MnCo2P2O8 (P21/c)

The starting structure is that of Mn3P2O8 (P21/c), with the Mn on one of its sites replaced by Co.

VASP relaxed the atoms and the lattice in PBE+U, with PBE PAW potentials (O, P, Mn_pv, Co), a 520 eV cutoff, Gaussian smearing of 0.05 eV, U = 3.9 eV on Mn d, U = 3.32 eV on Co d and 5×4×3 k-points along the computed cell's own vectors. r2SCAN was run once at that geometry, with no U, from the same starting spins. The spins are collinear and spin–orbit coupling is left out, so no moment has an orbital part. An atom's moment is the part within a sphere round it, so the atoms' moments needn't add up to the cell's. In a test, such moments on V to Ni lay typically 0.2 to 0.4 μB from measured ordered moments. In a test, a search of spin orders like the one below ended with antiparallel spins for three in four known antiferromagnets, and with parallel ones for seven in eight ferromagnets.

Computing times, on virtual CPUs of a shared server
Method | k-points | Work | Runs | Total CPU time
PBE+U (VASP) | 5×4×3 | 1 cell of 26 atoms, relaxed | 7 | 8.3 h
r2SCAN (VASP) | 5×4×3 | 1 cell of 26 atoms, fixed geometry | 1 | 2.6 h
A total includes any relaxation, mostly from another method's geometry, and further runs for band edges, spin states, other properties or references, whose cells and meshes can differ.

The PBE+U formation energy is against the pure elements, each relaxed by the same method but with no U on Mn or Co. It includes the fitted corrections of Wang et al. (2021) that the Materials Project uses: −0.687 eV for each O, −1.668 eV for each Mn and −1.638 eV for each Co. In a test on known compounds, such values lay typically 0.05 eV per atom from measured enthalpies, and over 0.18 in one case of ten. It doesn't show whether the crystal is stable against other compounds.

The crystal is monoclinic (P21/c). Its 26-atom cell in fractional coordinates:
a, b, c = 5.248, 6.665, 9.905 Å; α, β, γ = 90°, 116.99°, 90°
O 0.862 0.8706 0.1925
O 0.862 0.6294 0.6925
O 0.2592 0.4791 0.6371
O 0.6129 0.2926 0.1396
O 0.3871 0.7074 0.8604
O 0.8766 0.3417 0.9144
O 0.138 0.1294 0.8075
O 0.138 0.3706 0.3075
O 0.1234 0.6583 0.0856
O 0.6129 0.2074 0.6396
O 0.3871 0.7926 0.3604
O 0.7408 0.5209 0.3629
O 0.2592 0.0209 0.1371
O 0.7408 0.9791 0.8629
O 0.1234 0.8417 0.5856
O 0.8766 0.1583 0.4144
P 0.1586 0.8376 0.1955
P 0.1586 0.6624 0.6955
P 0.8414 0.1624 0.8045
P 0.8414 0.3376 0.3045
Mn 0.5 0.5 0.5
Mn 0.5 0 0
Co 0.7812 0.6401 0.8745
Co 0.2188 0.3599 0.1255
Co 0.7812 0.8599 0.3745
Co 0.2188 0.1401 0.6255

Spin moments in μB, in the same order of atoms:
PBE+U: 0.01 −0.01 0.02 −0.03 −0.03 −0.07 0.01 −0.01 −0.07 0.03 0.03 0.02 −0.02 −0.02 0.07 0.07 0.00 0.00 0.00 0.00 4.66 −4.66 −2.75 −2.75 2.75 2.75
r2SCAN: 0.02 −0.02 0.03 −0.05 −0.05 −0.08 0.02 −0.02 −0.08 0.05 0.05 0.03 −0.03 −0.03 0.08 0.08 0.00 0.00 0.00 0.00 4.59 −4.59 −2.71 −2.71 2.71 2.71

Property | Method and value
Net spin moment of the 26-atom cell | PBE+U gives 0.00 μB, r2SCAN gives 0.00 μB
Formation energy | PBE+U gives −2.284 eV/atom
Volume | PBE+U gives 11.87 Å³ per atom

In PBE+U the state given has antiparallel spins that cancel, and a gap at the computed k-points. Its spins started with sizes of 5 μB on Mn and 4 μB on Co. The crystal was first relaxed from a start with parallel spins, and two other patterns of signs were then tried at that geometry. The lower lay 6 meV per atom of Co or Mn below the first state, so it was relaxed in its turn and is the one given. The first had parallel spins, with a net moment of 22.00 μB for this cell. So small a difference leaves the true order open. The relaxation kept the symmetry of the atoms and their starting spins. Any distortions of under 0.02 Å were then averaged out.